Orthorhombic C10H6As4Se4 from first principles

This crystal was derived from C10H6N4O4 (Fmmm) by replacing N by As, then replacing O by Se.

Our DFT code relaxed the cell in r2SCAN+D3(BJ), with our DFT code's soft PAW datasets, plane waves to 500 eV, Gaussian smearing of 0.1 eV. A copy was also relaxed with the hybrid HSE06+D3(BJ) (our DFT code) and rVV10 (our DFT code).

Computing times, on virtual CPUs of a shared AMD EPYC server
Method | k-points | One run
r2SCAN+D3(BJ) (our DFT code) | 6×6×6 | 2.3 min on 2 CPUs
r2SCAN+D3(BJ) (VASP) | 6×6×6 | not given
rVV10 (our DFT code) | 6×6×6 | 78 s on 2 CPUs
r2SCAN+D3(BJ)-ATM (our DFT code) | 6×6×6 | 68 s on 2 CPUs
SCAN+rVV10 (VASP) | 6×6×6 | not given
HISS (our DFT code) | 3×3×3 | 84 s on 2 CPUs
HSE06+D3(BJ) (our DFT code) | 6×6×6 | 85 s on 16 CPUs
One run is the wall time to compute the 24-atom cell from scratch, at fixed geometry with those k-points, plus any analysis of its bands, orbitals and charges, which differs between methods.

An atom moved by 1.0 Å as the cell relaxed, so its bonds may not be those that it was built with. The cell's proportions changed by 29% as it relaxed. A machine-learned potential finds that this structure, once disturbed, distorts and gains at least 25 meV per atom. The formation energy's elemental references include diamond-cubic C. HSE06+D3(BJ) (our DFT code): In tests on layered crystals, this functional made a layer's own lattice about 1% too small, and put the layers about 3% too close.

The crystal is orthorhombic, Fmmm (No. 69), with a = 7.320 Å, b = 10.699 Å, c = 21.219 Å. Its sites are H 8h (0, 0.2259, 0), 16m (0, 0.1448, 0.3343); C 8h (0, 0.1249, 0), 16m (0, 0.0681, 0.0594), 16m (0, 0.1478, 0.1134); As 16m (0, 0.1085, 0.1978); Se 16m (0, 0.3248, 0.0981).

At 0 K, rVV10 finds it unstable, with imaginary vibration at the zone centre (down to 50i cm⁻¹). In r2SCAN+D3(BJ) it is unstable against its elements.

Property | r2SCAN+D3(BJ) | HSE06+D3(BJ) | rVV10
Band gap (eV) | 0.47 | 0.63 | 0.23
Formation energy (eV/atom) | 0.322 | 0.391 | 0.315
Volume per atom (Å³) | 17.31 | 16.55 | 17.07
Harmonic-mean electron mass (m_e) | 0.420 | 0.385 | n/a
Harmonic-mean hole mass (m_e) | 0.66 | 0.57 | n/a
Highest TO phonon at Γ (cm⁻¹) | n/a | n/a | 3085

In r2SCAN+D3(BJ) the gap is direct; the valence edge is mainly Se p, C p and As p; the conduction edge is mainly As p and C p.